Orthorhombic Ga2Sb3P3As2 from first principles

This crystal was modelled from Ga2Al3P3As2 (Imm2; itself made from AlP by substitution) by replacing Al by Sb.

Method
VASP relaxed the cell in PBE, with PBE PAW potentials (P, Ga_d, As, Sb), a 450 eV cutoff, Gaussian smearing of 0.1 eV. A copy was also relaxed with the machine-learned potential PET-MAD-S 1.6.

Computing times, on virtual CPUs of a shared server
Method | k-points | One run
PBE (VASP) | 8×8×8 | 6.5 min on 2 CPUs
rSCAN (VASP) | 8×8×8 | 4.3 min on 8 CPUs
PET-MAD-S 1.6 | n/a | under 1 s on 1 CPU
One run is the wall time to compute the 10-atom cell from scratch, at fixed geometry with those k-points, plus any analysis of its bands, orbitals and charges, which differs between methods.

The cell's proportions changed by 42% as it relaxed. The density of states is a broadened average over interpolated bands, and can be 20% or more from the value at the Fermi level itself. The orbitals' densities at the program's own Fermi level add up to more than the PBE density of states. Two such values in three are over 10% too low, and some by half. The formation energy's elemental references include orthorhombic P.

Structure
The crystal is orthorhombic (Imm2). Its primitive cell in POSCAR format:
Ga2Sb3P3As2
1.0
-3.8738 0 0
0 0 -5.1841
-1.9369 -12.9771 2.592
Sb P Ga As
3 3 2 2
Direct
0 0.0436 0
0.3826 0.6736 0.2349
0.6174 0.4388 0.7651
0.2875 0.9514 0.4249
0.7125 0.5265 0.5751
0.5 0.7201 0
0.79 0.2122 0.42
0.21 0.7922 0.58
0.8797 0.3162 0.2407
0.1203 0.0755 0.7593

Properties
Formation energy (eV/atom): PBE gives −0.017, PET-MAD-S 1.6 gives −0.045
Volume per atom (Å³): PBE gives 26.06, PET-MAD-S 1.6 gives 24.46
Bulk modulus (GPa): PET-MAD-S 1.6 gives 30
Density of states at E_F (states/eV per atom): PBE gives 0.09

It has no band gap in PBE.

Stability
At 0 K, PET-MAD-S 1.6 finds no imaginary vibration in a supercell of 80 atoms.